Relaxed structures: FeAl2Si

In FeAl2Si, every Al atom was replaced by Ga, In or Sn. Each began in the structure of FeAl2Si, and the atoms and the lattice relaxed within its symmetry.

FeAl2Si (P63/mmc), relaxed in PBEsol (our DFT code):
{"group": "P6_3/mmc", "cell": {"a": 3.978, "c": 7.659}, "sites": [["Al", "4f", "1/3", "2/3", 0.5802], ["Fe", "2c", "1/3", "2/3", 0.25], ["Si", "2b", 0, 0, 0.25]]}

FeAl2Si (P63/mmc), relaxed in r2SCAN-L (VASP):
{"group": "P6_3/mmc", "cell": {"a": 3.976, "c": 7.653}, "sites": [["Al", "4f", "1/3", "2/3", 0.5808], ["Fe", "2c", "1/3", "2/3", 0.25], ["Si", "2b", 0, 0, 0.25]]}

FeGa2Si (P63/mmc), relaxed in r2SCAN-L (VASP):
{"group": "P6_3/mmc", "cell": {"a": 3.986, "c": 7.9}, "sites": [["Fe", "2c", "1/3", "2/3", 0.25], ["Ga", "4f", "1/3", "2/3", 0.5784], ["Si", "2b", 0, 0, 0.25]]}

FeGa2Si (P63/mmc), relaxed in HSE06 (our DFT code):
{"group": "P6_3/mmc", "cell": {"a": 3.954, "c": 7.853}, "sites": [["Fe", "2c", "1/3", "2/3", 0.25], ["Ga", "4f", "1/3", "2/3", 0.5782], ["Si", "2b", 0, 0, 0.25]]}

FeIn2Si (P63/mmc), spin-polarized, unstable to distortion according to a learned potential, relaxed in r2SCAN (our DFT code) (doubtful):
{"group": "P6_3/mmc", "cell": {"a": 4.026, "c": 11.213}, "sites": [["Fe", "2c", "1/3", "2/3", 0.25], ["In", "4f", "1/3", "2/3", 0.591], ["Si", "2b", 0, 0, 0.25]]}

FeIn2Si (P63/mmc), spin-polarized, unstable to distortion according to a learned potential, relaxed in HSE06 (our DFT code) (doubtful):
{"group": "P6_3/mmc", "cell": {"a": 4.124, "c": 11.096}, "sites": [["Fe", "2c", "1/3", "2/3", 0.25], ["In", "4f", "1/3", "2/3", 0.591], ["Si", "2b", 0, 0, 0.25]]}

FeGa2Si (P63/mmc), held on the lattice of FeAl2Si, relaxed in PBEsol (our DFT code):
{"group": "P6_3/mmc", "cell": {"a": 3.978, "c": 7.659}, "sites": [["Fe", "2c", "1/3", "2/3", 0.25], ["Ga", "4f", "1/3", "2/3", 0.5771], ["Si", "2b", 0, 0, 0.25]]}

FeGa2Si (P63/mmc), held on the lattice of FeAl2Si, relaxed in r2SCAN (our DFT code):
{"group": "P6_3/mmc", "cell": {"a": 3.975, "c": 7.67}, "sites": [["Fe", "2c", "1/3", "2/3", 0.25], ["Ga", "4f", "1/3", "2/3", 0.5778], ["Si", "2b", 0, 0, 0.25]]}

FeGa2Si (P63/mmc), held on the lattice of FeAl2Si, relaxed in r2SCAN-L (VASP):
{"group": "P6_3/mmc", "cell": {"a": 3.976, "c": 7.653}, "sites": [["Fe", "2c", "1/3", "2/3", 0.25], ["Ga", "4f", "1/3", "2/3", 0.5773], ["Si", "2b", 0, 0, 0.25]]}

FeGa2Si (P63/mmc), held on the lattice of FeAl2Si, relaxed in HSE06 (our DFT code):
{"group": "P6_3/mmc", "cell": {"a": 3.955, "c": 7.633}, "sites": [["Fe", "2c", "1/3", "2/3", 0.25], ["Ga", "4f", "1/3", "2/3", 0.5774], ["Si", "2b", 0, 0, 0.25]]}
